Relaxed structures: Cd2HgZnS4

The Zn and Cd atoms of Cd2HgZnS4 were arranged in different patterns on the sites that they share. All patterns used one cell of 16 atoms with 6 of these sites, and the atoms and the lattice relaxed.

Cd2HgZnS4 (Pm), Pm order with 62% unlike pairs, relaxed in r2SCAN (VASP):
{"group": "Pm", "cell": {"a": 6.678, "b": 4.063, "c": 7.085, "beta": 90.06}, "sites": [["Cd", "1b", 0.003, 0.5, 0.6635], ["Cd", "1b", 0.4945, 0.5, 0.3252], ["Hg", "1a", 0.4987, 0, 0.8428], ["S", "1a", 0.1157, 0, 0.8537], ["S", "1a", 0.6512, 0, 0.1718], ["S", "1b", 0.113, 0.5, 0.315], ["S", "1b", 0.6222, 0.5, 0.661], ["Zn", "1a", 0.0017, 0, 0.1669]]}

Cd2HgZnS4 (Pm), Pm order with 62% unlike pairs, relaxed in PBEsol (VASP):
{"group": "Pm", "cell": {"a": 6.625, "b": 4.033, "c": 7.026, "beta": 90.05}, "sites": [["Cd", "1b", 0.0028, 0.5, 0.6633], ["Cd", "1b", 0.4942, 0.5, 0.3257], ["Hg", "1a", 0.499, 0, 0.8428], ["S", "1a", 0.1162, 0, 0.8526], ["S", "1a", 0.6504, 0, 0.1721], ["S", "1b", 0.113, 0.5, 0.3152], ["S", "1b", 0.6222, 0.5, 0.6614], ["Zn", "1a", 0.0022, 0, 0.1669]]}

Cd2HgZnS4 (Pm), Pm order with 62% unlike pairs, relaxed in WC (SIESTA):
{"group": "Pm", "cell": {"a": 6.56, "b": 4.046, "c": 7.0, "beta": 90.15}, "sites": [["Cd", "1a", 0.0024, 0, 0.6628], ["Cd", "1a", 0.4947, 0, 0.3259], ["Hg", "1b", 0.5036, 0.5, 0.8433], ["S", "1a", 0.1111, 0, 0.3139], ["S", "1a", 0.6193, 0, 0.663], ["S", "1b", 0.1166, 0.5, 0.8505], ["S", "1b", 0.6487, 0.5, 0.1747], ["Zn", "1b", 0.0036, 0.5, 0.1659]]}

Cd2HgZnS4 (Cm), relaxed in r2SCAN (VASP):
{"group": "Cm", "cell": {"a": 13.34, "b": 8.158, "c": 9.698, "beta": 133.27}, "sites": [["Cd", "2a", 0.3278, 0.5, 0.6643], ["Cd", "2a", 0.4243, 0.5, 0.3354], ["Cd", "4b", 0.0846, 0.2509, 0.1703], ["Hg", "4b", 0.1642, 0.2461, 0.8314], ["S", "2a", 0.1288, 0.5, 0.6453], ["S", "2a", 0.1624, 0, 0.6651], ["S", "2a", 0.2353, 0.5, 0.3353], ["S", "2a", 0.2415, 0, 0.3481], ["S", "4b", 0.3965, 0.2334, 0.1769], ["S", "4b", 0.4691, 0.2391, 0.8252], ["Zn", "2a", 0.3386, 0, 0.6642], ["Zn", "2a", 0.4125, 0, 0.3349]]}

Cd2HgZnS4 (Cm), relaxed in PBEsol (VASP):
{"group": "Cm", "cell": {"a": 13.239, "b": 8.092, "c": 9.626, "beta": 133.29}, "sites": [["Cd", "2a", 0.3279, 0.5, 0.6639], ["Cd", "2a", 0.4245, 0.5, 0.3357], ["Cd", "4b", 0.0844, 0.2507, 0.17], ["Hg", "4b", 0.1644, 0.2468, 0.8315], ["S", "2a", 0.1292, 0.5, 0.6457], ["S", "2a", 0.1622, 0, 0.6659], ["S", "2a", 0.2351, 0.5, 0.3348], ["S", "2a", 0.241, 0, 0.3479], ["S", "4b", 0.3965, 0.2339, 0.1765], ["S", "4b", 0.4695, 0.2396, 0.8255], ["Zn", "2a", 0.3385, 0, 0.6646], ["Zn", "2a", 0.4121, 0, 0.3345]]}

Cd2HgZnS4 (Cm), relaxed in WC (SIESTA):
{"group": "Cm", "cell": {"a": 13.116, "b": 8.094, "c": 9.583, "beta": 133.1}, "sites": [["Cd", "2a", 0.3286, 0.5, 0.6656], ["Cd", "2a", 0.4233, 0.5, 0.3322], ["Cd", "4b", 0.0855, 0.2506, 0.1724], ["Hg", "4b", 0.1641, 0.245, 0.8281], ["S", "2a", 0.1289, 0.5, 0.6477], ["S", "2a", 0.1602, 0, 0.6631], ["S", "2a", 0.2355, 0.5, 0.3366], ["S", "2a", 0.2413, 0, 0.3488], ["S", "4b", 0.3942, 0.2336, 0.1744], ["S", "4b", 0.4703, 0.2403, 0.8276], ["Zn", "2a", 0.3401, 0, 0.6661], ["Zn", "2a", 0.4139, 0, 0.3349]]}

Cd2HgZnS4 (P1), relaxed in PBEsol (VASP):
16
Lattice="-6.6152 4.0639 0.0015 6.5929 4.0275 -0.0025 -0.009 4.0465 -7.0208" pbc="T T T"
S 0.657 6.089 -5.979
Hg -3.202 6.062 -5.904
Hg 3.189 6.083 -5.89
S 0.838 10.088 -5.87
Cd -0.093 8.114 -4.651
Cd 0.094 4.022 -4.635
S 4.165 8.052 -4.645
S -2.616 8.13 -4.536
Cd -3.322 4.05 -2.308
Zn 3.282 4.033 -2.308
S 0.764 8.195 -2.281
S 0.921 3.944 -2.242
S 4.221 5.957 -1.286
Zn -0.003 2.02 -1.206
Cd -0.014 6.06 -1.192
S -2.526 6.185 -1.243

Cd2HgZnS4 (P1), relaxed in WC (SIESTA):
16
Lattice="-6.5467 4.0672 -0.0053 6.5261 4.0329 -0.0016 -0.0123 4.0561 -7.0071" pbc="T T T"
S 0.603 6.087 -5.953
Hg -3.085 6.075 -5.885
Hg 3.123 6.127 -5.895
S 0.871 10.08 -5.86
Cd 0.106 3.989 -4.621
Cd -0.109 8.137 -4.644
S 4.119 8.055 -4.637
S -2.625 8.17 -4.559
Zn 3.263 4.043 -2.315
Cd -3.286 4.067 -2.308
S 0.74 8.197 -2.278
S 0.906 3.947 -2.229
S 4.163 5.975 -1.296
Zn -0.005 2.023 -1.209
Cd -0.003 6.063 -1.176
S -2.508 6.199 -1.248

Cd2HgZnS4 (Pm), Pm order with 46% unlike pairs, relaxed in r2SCAN (VASP):
{"group": "Pm", "cell": {"a": 6.685, "b": 4.06, "c": 7.077, "beta": 90.16}, "sites": [["Cd", "1a", 0.5013, 0, 0.3403], ["Cd", "1b", 0.0021, 0.5, 0.1666], ["Hg", "1b", 0.4895, 0.5, 0.8246], ["S", "1a", 0.1211, 0, 0.3542], ["S", "1a", 0.6527, 0, 0.6675], ["S", "1b", 0.1088, 0.5, 0.8165], ["S", "1b", 0.6223, 0.5, 0.1643], ["Zn", "1a", 0.0022, 0, 0.666]]}

Cd2HgZnS4 (Pm), Pm order with 46% unlike pairs, relaxed in PBEsol (VASP):
{"group": "Pm", "cell": {"a": 6.631, "b": 4.031, "c": 7.022, "beta": 90.14}, "sites": [["Cd", "1a", 0.002, 0, 0.1663], ["Cd", "1b", 0.501, 0.5, 0.3402], ["Hg", "1a", 0.4903, 0, 0.825], ["S", "1a", 0.1092, 0, 0.8169], ["S", "1a", 0.6222, 0, 0.1645], ["S", "1b", 0.121, 0.5, 0.3533], ["S", "1b", 0.6516, 0.5, 0.6675], ["Zn", "1b", 0.0027, 0.5, 0.6662]]}

Cd2HgZnS4 (Pm), Pm order with 46% unlike pairs, relaxed in WC (SIESTA):
{"group": "Pm", "cell": {"a": 6.573, "b": 4.039, "c": 6.998, "beta": 90.29}, "sites": [["Cd", "1a", 0.5033, 0, 0.3392], ["Cd", "1b", 0.0023, 0.5, 0.1676], ["Hg", "1b", 0.4922, 0.5, 0.8223], ["S", "1a", 0.1208, 0, 0.3536], ["S", "1a", 0.6492, 0, 0.6686], ["S", "1b", 0.1089, 0.5, 0.8174], ["S", "1b", 0.6203, 0.5, 0.164], ["Zn", "1a", 0.0029, 0, 0.6673]]}
